Nd2MnRePb2 (P-4m2)

This crystal was built from NdMnGe (P4/nmm) by making a 1 + 1 superlattice of Mn and Re (100) planes, then replacing Ge by Pb.

Structure relaxed by PBEsol in the program VASP. Relaxed separately: the machine-learned potential PET-OMat-S.

Computing times, on virtual CPUs of a shared Intel Xeon server
Method | k-points | One run
PBEsol (VASP) | 10×10×6 | not given
PET-OMat-S | n/a | under 1 s on 1 CPU
PBEsol+DMFT (w2dynamics) | 8×8×6 | 7 min on 8 CPUs
One run is the wall time to compute the 6-atom cell from scratch, at fixed geometry with those k-points, plus any analysis of its bands, orbitals and charges, which differs between methods. DMFT's k-points and times are for primitive cells, which can have fewer atoms, and one run covers its bands and all the iterations of its loop.

A machine-learned potential finds that this structure, once disturbed, distorts and gains at least 92 meV per atom. The formation energy's elemental references include antiferromagnetic fcc Mn. PBEsol: Without U the 4f levels lie too near the Fermi level. The density of states is a broadened average over interpolated bands, and can be 20% or more from the value at the Fermi level itself. The spins were started parallel, and another order may lie lower.

The crystal is tetragonal (P-4m2). Its primitive cell in extended XYZ format, in Å:
6
Lattice="-4.4946 0 0 0 0 -4.4946 0 -7.1833 0" pbc="T T T"
Re 0 0 0
Mn -2.247 0 -2.247
Pb 0 -5.512 -2.247
Pb -2.247 -1.671 0
Nd 0 -2.126 -2.247
Nd -2.247 -5.057 0

At 0 K, PET-OMat-S finds it unstable, with imaginary vibration in a supercell of 48 atoms (down to 58i cm⁻¹). In PBEsol it is unstable against its elements.

Property | PBEsol | PET-OMat-S
Formation energy (eV/atom) | 0.091 | 0.030
Spin moment per atom (μB) | 1.58 | n/a
Volume per atom (Å³) | 24.19 | 25.29
Bulk modulus (GPa) | n/a | 68
Density of states at E_F (states/eV per atom) | 2.32 | n/a

It has no band gap in PBEsol, and the states at the Fermi level are mainly Nd f. Dynamical mean-field theory (PBEsol+DMFT in w2dynamics; U = 6 eV and J = 0.76 eV on Mn d; no 4f states) describes the paramagnet at 600 K. Such results depend on U and J. The paramagnet is a bad metal, in which d electrons of Mn scatter too strongly to form quasiparticles, so it has no mass enhancement. It has unscreened d moments of up to 3.3 μB.